Relaxed structures: Ba3SrTa2O9

In Ba3SrTa2O9, a fraction x of the Ta atoms was replaced by Nb. Every composition used one cell of 15 atoms with 2 of these sites, and the atoms and the lattice relaxed.

Ba3SrTa2O9 (P-3m1), relaxed in BEEF-vdW (VASP):
{"group": "P-3m1", "cell": {"a": 6.017, "c": 7.737}, "sites": [["Ba", "1a", 0, 0, 0], ["Ba", "2d", "1/3", "2/3", 0.2975], ["O", "3e", 0, 0.5, 0], ["O", "6i", 0.1774, 0.3547, 0.7027], ["Sr", "1b", 0, 0, 0.5], ["Ta", "2d", "1/3", "2/3", 0.8335]]}

Ba3SrTa2O9 (P-3m1), relaxed in LDA (Quantum ESPRESSO):
{"group": "P-3m1", "cell": {"a": 5.883, "c": 7.452}, "sites": [["Ba", "1a", 0, 0, 0], ["Ba", "2d", "1/3", "2/3", 0.3166], ["O", "3e", 0, 0.5, 0], ["O", "6i", 0.1769, 0.3538, 0.6986], ["Sr", "1b", 0, 0, 0.5], ["Ta", "2d", "1/3", "2/3", 0.8369]]}

Ba3SrTaNbO9 (P3m1), relaxed in BEEF-vdW (VASP):
{"group": "P3m1", "cell": {"a": 6.015, "c": 7.771}, "sites": [["Ba", "1a", 0, 0, 0.0023], ["Ba", "1b", "1/3", "2/3", 0.2889], ["Ba", "1c", "2/3", "1/3", 0.7083], ["Nb", "1b", "1/3", "2/3", 0.8295], ["O", "3d", 0.1772, 0.3544, 0.7046], ["O", "3d", 0.3539, 0.1769, 0.297], ["O", "3d", 0.5011, 0.0023, 0.0004], ["Sr", "1a", 0, 0, 0.4985], ["Ta", "1c", "2/3", "1/3", 0.1665]]}

Ba3SrTaNbO9 (P3m1), relaxed in LDA (Quantum ESPRESSO):
{"group": "P3m1", "cell": {"a": 5.876, "c": 7.487}, "sites": [["Ba", "1a", 0, 0, 0.0012], ["Ba", "1b", "1/3", "2/3", 0.3068], ["Ba", "1c", "2/3", "1/3", 0.6884], ["Nb", "1b", "1/3", "2/3", 0.8338], ["O", "3d", 0.1762, 0.3523, 0.7012], ["O", "3d", 0.3529, 0.1765, 0.301], ["O", "3d", 0.5006, 0.0011, 0.0004], ["Sr", "1a", 0, 0, 0.4991], ["Ta", "1c", "2/3", "1/3", 0.1631]]}

Ba3SrTaNbO9 (P3m1), relaxed in r2SCAN+D3(BJ)-ATM (our DFT code):
{"group": "P3m1", "cell": {"a": 5.951, "c": 7.564}, "sites": [["Ba", "1a", 0, 0, 0.0015], ["Ba", "1b", "1/3", "2/3", 0.3059], ["Ba", "1c", "2/3", "1/3", 0.6901], ["Nb", "1b", "1/3", "2/3", 0.8328], ["O", "3d", 0.1776, 0.3552, 0.7009], ["O", "3d", 0.3558, 0.1779, 0.3007], ["O", "3d", 0.5009, 0.0018, 0.0006], ["Sr", "1a", 0, 0, 0.4987], ["Ta", "1c", "2/3", "1/3", 0.1643]]}

Ba3SrNb2O9 (P-3m1), relaxed in BEEF-vdW (VASP):
{"group": "P-3m1", "cell": {"a": 6.011, "c": 7.804}, "sites": [["Ba", "1a", 0, 0, 0], ["Ba", "2d", "1/3", "2/3", 0.2837], ["Nb", "2d", "1/3", "2/3", 0.8297], ["O", "3e", 0, 0.5, 0], ["O", "6i", 0.1768, 0.3536, 0.7047], ["Sr", "1b", 0, 0, 0.5]]}

Ba3SrNb2O9 (P-3m1), relaxed in LDA (Quantum ESPRESSO):
{"group": "P-3m1", "cell": {"a": 5.868, "c": 7.527}, "sites": [["Ba", "1a", 0, 0, 0], ["Ba", "2d", "1/3", "2/3", 0.3016], ["Nb", "2d", "1/3", "2/3", 0.8338], ["O", "3e", 0, 0.5, 0], ["O", "6i", 0.1757, 0.3513, 0.7017], ["Sr", "1b", 0, 0, 0.5]]}
